Relaxed structures: TaNb5As2P4

Biaxial strain was applied to TaNb5As2P4 in the (001) plane. Positive strain is tensile. Indices refer to the conventional cell of the ordered crystal (Imm2). On the tetragonal axes of the simpler crystal in which Nb and Ta aren't told apart, (001) is of the type {001}. The atoms and the rest of the lattice relaxed, so that the only stress is the imposed one.

TaNb5As2P4 (Imm2), relaxed in PBEsol (VASP):
{"group": "Imm2", "cell": {"a": 3.354, "b": 3.358, "c": 34.229}, "sites": [["As", "2a", 0, 0, 0.5558], ["As", "2b", 0, 0.5, 0.3058], ["Nb", "2a", 0, 0, 0.0854], ["Nb", "2a", 0, 0, 0.4165], ["Nb", "2a", 0, 0, 0.7478], ["Nb", "2b", 0, 0.5, 0.4979], ["Nb", "2b", 0, 0.5, 0.8353], ["P", "2a", 0, 0, 0.2217], ["P", "2a", 0, 0, 0.89], ["P", "2b", 0, 0.5, 0.64], ["P", "2b", 0, 0.5, 0.9717], ["Ta", "2b", 0, 0.5, 0.1667]]}

TaNb5As2P4 (Imm2), -0.5% biaxial strain in the (001) plane, relaxed in PBEsol (VASP):
{"group": "Imm2", "cell": {"a": 3.337, "b": 3.341, "c": 34.395}, "sites": [["As", "2a", 0, 0, 0.5557], ["As", "2b", 0, 0.5, 0.3057], ["Nb", "2a", 0, 0, 0.0855], ["Nb", "2a", 0, 0, 0.4166], ["Nb", "2a", 0, 0, 0.7479], ["Nb", "2b", 0, 0.5, 0.498], ["Nb", "2b", 0, 0.5, 0.8354], ["P", "2a", 0, 0, 0.2216], ["P", "2a", 0, 0, 0.8899], ["P", "2b", 0, 0.5, 0.64], ["P", "2b", 0, 0.5, 0.9716], ["Ta", "2b", 0, 0.5, 0.1668]]}

TaNb5As2P4 (Imm2), +0.5% biaxial strain in the (001) plane, relaxed in PBEsol (VASP):
{"group": "Imm2", "cell": {"a": 3.371, "b": 3.374, "c": 34.069}, "sites": [["As", "2a", 0, 0, 0.5559], ["As", "2b", 0, 0.5, 0.3059], ["Nb", "2a", 0, 0, 0.0854], ["Nb", "2a", 0, 0, 0.4165], ["Nb", "2a", 0, 0, 0.7478], ["Nb", "2b", 0, 0.5, 0.4978], ["Nb", "2b", 0, 0.5, 0.8352], ["P", "2a", 0, 0, 0.2218], ["P", "2a", 0, 0, 0.89], ["P", "2b", 0, 0.5, 0.6401], ["P", "2b", 0, 0.5, 0.9718], ["Ta", "2b", 0, 0.5, 0.1666]]}

TaNb5As2P4 (Imm2), +1% biaxial strain in the (001) plane, relaxed in PBEsol (VASP):
{"group": "Imm2", "cell": {"a": 3.387, "b": 3.391, "c": 33.907}, "sites": [["As", "2a", 0, 0, 0.306], ["As", "2b", 0, 0.5, 0.556], ["Nb", "2a", 0, 0, 0.4977], ["Nb", "2a", 0, 0, 0.8351], ["Nb", "2b", 0, 0.5, 0.0853], ["Nb", "2b", 0, 0.5, 0.4164], ["Nb", "2b", 0, 0.5, 0.7477], ["P", "2a", 0, 0, 0.6402], ["P", "2a", 0, 0, 0.9719], ["P", "2b", 0, 0.5, 0.2218], ["P", "2b", 0, 0.5, 0.8901], ["Ta", "2a", 0, 0, 0.1666]]}

TaNb5As2P4 (Imm2), +1% biaxial strain in the (001) plane, other dimensions held, relaxed in PBEsol (VASP):
{"group": "Imm2", "cell": {"a": 3.387, "b": 3.391, "c": 34.229}, "sites": [["As", "2a", 0, 0, 0.556], ["As", "2b", 0, 0.5, 0.3059], ["Nb", "2a", 0, 0, 0.0854], ["Nb", "2a", 0, 0, 0.4165], ["Nb", "2a", 0, 0, 0.7477], ["Nb", "2b", 0, 0.5, 0.4978], ["Nb", "2b", 0, 0.5, 0.8352], ["P", "2a", 0, 0, 0.2217], ["P", "2a", 0, 0, 0.89], ["P", "2b", 0, 0.5, 0.6401], ["P", "2b", 0, 0.5, 0.9718], ["Ta", "2b", 0, 0.5, 0.1667]]}
